Relaxed structures: SnSiO4

Shear strain was applied to SnSiO4 between [001] and [010]. The strain is the decrease of the right angle between them, in hundredths of a radian. Indices refer to the conventional cell of the ordered crystal (Pnc2). Only the atoms relaxed in the strained cells.

SnSiO4 (Pnc2), unstable to distortion according to a learned potential, relaxed in PBE (VASP):
{"group": "Pnc2", "cell": {"a": 4.805, "b": 4.562, "c": 5.664}, "sites": [["O", "4c", 0.208, 0.1994, 0.8864], ["O", "4c", 0.3404, 0.7423, 0.1213], ["Si", "2b", 0.5, 0, 0.8078], ["Sn", "2a", 0, 0, 0.1767]]}

SnSiO4 (Pnc2), +1.12% shear strain between [001] and [010], relaxed in PBE (VASP):
{"group": "Pc", "cell": {"a": 4.562, "b": 4.805, "c": 7.233, "beta": 128.46}, "sites": [["O", "2a", 0.1364, 0.3425, 0.3796], ["O", "2a", 0.3126, 0.207, 0.114], ["O", "2a", 0.6192, 0.3382, 0.8778], ["O", "2a", 0.913, 0.209, 0.6132], ["Si", "2a", 0.1953, 0.4982, 0.6921], ["Sn", "2a", 0.8234, 0.0014, 0.3233]]}

SnSiO4 (Pnc2), +2.25% shear strain between [001] and [010], relaxed in PBE (VASP):
{"group": "Pc", "cell": {"a": 4.562, "b": 4.805, "c": 7.193, "beta": 128.07}, "sites": [["O", "2a", 0.1366, 0.3447, 0.3806], ["O", "2a", 0.3122, 0.2059, 0.1144], ["O", "2a", 0.6176, 0.3362, 0.8771], ["O", "2a", 0.9121, 0.21, 0.613], ["Si", "2a", 0.1983, 0.4964, 0.6917], ["Sn", "2a", 0.8233, 0.0028, 0.3232]]}

SnSiO4 (Pnc2), +3.38% shear strain between [001] and [010], relaxed in PBE (VASP):
{"group": "Pc", "cell": {"a": 4.563, "b": 4.805, "c": 7.153, "beta": 127.67}, "sites": [["O", "2a", 0.1369, 0.3469, 0.3817], ["O", "2a", 0.3119, 0.2048, 0.115], ["O", "2a", 0.616, 0.3341, 0.8764], ["O", "2a", 0.9111, 0.2109, 0.6127], ["Si", "2a", 0.201, 0.4946, 0.6911], ["Sn", "2a", 0.8231, 0.0043, 0.323]]}
